Monoclinic In2SSe2 from first principles

The starting structure is a calculated one from the Alexandria database (agm003388178).

Method
r2SCAN+D3(BJ): meta-GGA DFT (our DFT code), gave the structure
HSE06+D3(BJ): hybrid DFT (our DFT code), at the r2SCAN+D3(BJ) geometry
rVV10: plane-wave DFT (our DFT code), relaxed for itself
TM: meta-GGA DFT (VASP), at the r2SCAN+D3(BJ) geometry

Computing times, on virtual CPUs of a shared AMD EPYC server
Method | k-points | One run
r2SCAN+D3(BJ) (our DFT code) | 6×4×6 | 1.7 min on 1 CPU
r2SCAN+D3(BJ) (VASP) | 6×4×6 | not given
rVV10 (our DFT code) | 6×4×6 | 72 s on 1 CPU
r2SCAN+rVV10 (our DFT code) | 6×4×6 | 49 s on 1 CPU
TM (VASP) | 6×4×6 | not given
HSE06+D3(BJ) (our DFT code) | 4×3×4 | 71 s on 2 CPUs
HISS (our DFT code) | 4×3×4 | 90 s on 2 CPUs
One run is the wall time to compute the 10-atom cell from scratch, at fixed geometry with those k-points, plus any analysis of its bands, orbitals and charges, which differs between methods. Semilocal runs correct the energies, forces and stresses of HSE06+D3(BJ) (our DFT code) and HISS (our DFT code) for a coarse k-mesh, and a single run's time leaves them out.

The formation energy's elemental references include the S8 molecule. TM is Tao and Mo's meta-GGA, which comes from an expansion of the density matrix. TM typically makes a semiconductor's gap 1.0 eV too narrow. The HSE06+D3(BJ) k-mesh is coarse, which can put its gap about 0.05 eV off.

Structure
Monoclinic, C2/m (No. 12), with a = 20.190 Å, b = 3.969 Å, c = 6.798 Å, β = 91.8°
S 4i (0.7795, 0, 0.208)
Se 4i (0.1017, 0, 0.189), 4i (0.4392, 0, 0.275)
In 4i (0.1190, 0, 0.558), 4i (0.6645, 0, 0.001)

Stability
At 0 K, rVV10 finds no imaginary vibration at the zone centre.

Properties
Property | Method and value
Band gap (eV) | r2SCAN+D3(BJ) gives 1.61, HSE06+D3(BJ) gives 2.01, rVV10 gives 0.66, TM gives 1.39
Formation energy (eV/atom) | r2SCAN+D3(BJ) gives −0.694, rVV10 gives −0.492
Volume per atom (Å³) | r2SCAN+D3(BJ) gives 27.23, rVV10 gives 28.08
Bulk modulus (GPa) | rVV10 gives 19
Harmonic-mean electron mass (m_e) | r2SCAN+D3(BJ) gives 0.159, HSE06+D3(BJ) gives 0.159, rVV10 gives 0.102, TM gives 0.151
Harmonic-mean hole mass (m_e) | r2SCAN+D3(BJ) gives 0.77
Shear modulus (GPa) | rVV10 gives 13

In r2SCAN+D3(BJ) the gap is indirect; the valence edge is mainly Se p and S p; the conduction edge is mainly In s and Se p. The machine-learned potential PET-OMAD-S+D3(BJ) has no result, as it relaxes the crystal to another structure.